Crystal record: Bi12GeS20 (I23)

This crystal was built from Bi12GeO20 (I23) by replacing O by S.

How was it computed?
The geometry is from r2SCAN (VASP, 520 eV cutoff) under symmetry constraints. Single-point runs followed with the hybrid HSE06 (VASP). Values from PBEsol (VASP) follow a separate relaxation.

Computing times, on virtual CPUs of a shared AMD EPYC server
Method | k-points | One run
r2SCAN (VASP) | 3×3×3 | 4.7 min on 8 CPUs
PBEsol (VASP) | 3×3×3 | 4.3 min on 4 CPUs
MGGAC (VASP) | 3×3×3 | 5.6 min on 6 CPUs
SCAN (VASP) | 3×3×3 | 9.1 min on 2 CPUs
HSE06 (VASP) | 2×2×2 | 13 min on 16 CPUs
One run is the wall time to compute the 33-atom cell from scratch, at fixed geometry with those k-points, plus any analysis of its bands, orbitals and charges, which differs between methods.

In a related crystal, the harmonic-mean electron mass still moved on a denser k-mesh. Spin-orbit coupling is left out of the properties listed below, though the crystal holds Bi. The formation energy's elemental references include the S8 molecule. A review of the runs doubts the harmonic-mean hole mass from r2SCAN (VASP) and SCAN (VASP), as the result may have an error that comes from the set-up or the analysis.

Where are the atoms?
Cubic, I23 (No. 197), with a = 12.045 Å
S 8c (0.1065, 0.1065, 0.8935), 8c (0.2028, 0.2028, 0.2028), 24f (0.0091, 0.2290, 0.6281)
Ge 2a (0, 0, 0)
Bi 24f (0.0138, 0.3178, 0.1814)

Ge has 4 S at 2.22 Å; Bi has 5 S at 2.55 to 3.06 Å.

What does the calculation predict?
Property | r2SCAN | HSE06 | PBEsol
Band gap (eV) | 1.66 | 2.11 | 1.21
Formation energy (eV/atom) | −0.383 | n/a | −0.337
Volume per atom (Å³) | 26.47 | n/a | 25.07
Harmonic-mean electron mass (m_e) | 0.380 | n/a | 0.343
Harmonic-mean hole mass (m_e) | 1.40 | n/a | n/a

In r2SCAN the gap is indirect; the valence edge is mainly S p; the conduction edge is mainly Bi p.

What is known of its stability?
At 0 K, the machine-learned potential MACE-MPA-0+D3(BJ) finds no imaginary vibration at the zone centre.